Relaxed structures: TaNbMo2Al12

The amount of Ni in TaNbMo2Al12 was varied, by putting it in place of one Al atom (site 2 of 6) in cells of 32 and 16 atoms. In each cell the atoms and the lattice relaxed.

TaNbMo2Al12 (Pmmm), relaxed in PBEsol (VASP):
{"group": "Pmmm", "cell": {"a": 3.794, "b": 7.64, "c": 8.41}, "sites": [["Al", "1b", 0.5, 0, 0], ["Al", "1f", 0.5, 0.5, 0], ["Al", "2n", 0, 0.249, 0.5], ["Al", "2q", 0, 0, 0.2442], ["Al", "2r", 0, 0.5, 0.2492], ["Al", "4v", 0.5, 0.2511, 0.2467], ["Mo", "2m", 0, 0.261, 0], ["Nb", "1d", 0.5, 0, 0.5], ["Ta", "1h", 0.5, 0.5, 0.5]]}

Ni substituting for Al (site 2 of 6) in TaNbMo2Al12 (Pmmm), 4.17% Ni, relaxed in PBEsol (VASP):
{"group": "Cmm2", "cell": {"a": 7.58, "b": 16.787, "c": 7.577}, "sites": [["Al", "2a", 0, 0, 0.2494], ["Al", "2a", 0, 0, 0.751], ["Al", "2b", 0, 0.5, 0.2494], ["Al", "4c", 0.25, 0.25, 0.5023], ["Al", "4c", 0.25, 0.25, 0.9983], ["Al", "4e", 0, 0.1255, 0.5012], ["Al", "4e", 0, 0.1257, 0.999], ["Al", "4e", 0, 0.3781, 0.5053], ["Al", "4e", 0, 0.3782, 0.9947], ["Al", "8f", 0.2445, 0.3782, 0.7501], ["Al", "8f", 0.2487, 0.3743, 0.2505], ["Mo", "4e", 0, 0.2501, 0.2499], ["Mo", "4e", 0, 0.2503, 0.7507], ["Nb", "4d", 0.2481, 0, 0.0022], ["Ni", "2b", 0, 0.5, 0.7435], ["Ta", "4d", 0.2482, 0, 0.4984]]}

Ni substituting for Al (site 2 of 6) in TaNbMo2Al12 (Pmmm), 8.33% Ni, spin-polarized, relaxed in PBEsol (VASP):
16
Lattice="3.7755 0 0 0 7.541 0 0 0 8.3958" pbc="T T T"
Mo 0 1.889 0
Al 1.888 3.801 0
Mo 0 5.661 0
Al 1.888 7.52 0
Al 1.888 1.889 2.088
Al 0 3.822 2.139
Al 0 7.491 2.145
Al 1.888 5.66 2.191
Nb 1.888 0.019 4.198
Al 0 1.88 4.198
Ta 1.888 3.761 4.198
Ni 0 5.614 4.198
Al 1.888 5.66 6.205
Al 1.888 1.889 6.308
Al 0 3.822 6.256
Al 0 7.491 6.251
